Relaxed structures: Ca2Pd3Ge

One point defect at a time was put into Ca2Pd3Ge: Ge vacancy; Ca-on-Ge antisite. The perfect cell has 24 atoms. Its lattice was held, and the atoms relaxed.

A neutral Ge vacancy in Ca2Pd3Ge (R-3m), 24-atom cell, relaxed in r2SCAN (VASP):
{"group": "R-3m", "cell": {"a": 11.242, "c": 12.333}, "sites": [["Ca", "6c", 0, 0, 0.1268], ["Ca", "18h", 0.006, 0.503, 0.1282], ["Ge", "9d", 0, 0.5, 0.5], ["Pd", "18f", 0, 0.252, 0], ["Pd", "18h", 0.0811, 0.1622, 0.6717]]}

A neutral Ge vacancy in Ca2Pd3Ge (R-3m), 24-atom cell, relaxed in PBEsol (GPAW):
{"group": "R-3m", "cell": {"a": 11.143, "c": 12.247}, "sites": [["Ca", "6c", 0, 0, 0.1259], ["Ca", "18h", 0.0063, 0.5031, 0.1276], ["Ge", "9d", 0, 0.5, 0.5], ["Pd", "18f", 0, 0.2519, 0], ["Pd", "18h", 0.0811, 0.1622, 0.6718]]}

A neutral Ca-on-Ge antisite in Ca2Pd3Ge (R-3m), 24-atom cell, relaxed in r2SCAN (VASP):
{"group": "R-3m", "cell": {"a": 11.242, "c": 12.333}, "sites": [["Ca", "3b", 0, 0, 0.5], ["Ca", "6c", 0, 0, 0.1232], ["Ca", "18h", 0.01, 0.505, 0.8728], ["Ge", "9d", 0, 0.5, 0.5], ["Pd", "18f", 0, 0.2498, 0], ["Pd", "18h", 0.0844, 0.1687, 0.6762]]}

A neutral Ca-on-Ge antisite in Ca2Pd3Ge (R-3m), 24-atom cell, relaxed in PBEsol (GPAW):
{"group": "R-3m", "cell": {"a": 11.143, "c": 12.247}, "sites": [["Ca", "3b", 0, 0, 0.5], ["Ca", "6c", 0, 0, 0.1225], ["Ca", "18h", 0.009, 0.5045, 0.8732], ["Ge", "9d", 0, 0.5, 0.5], ["Pd", "18f", 0, 0.25, 0], ["Pd", "18h", 0.0841, 0.1682, 0.6766]]}
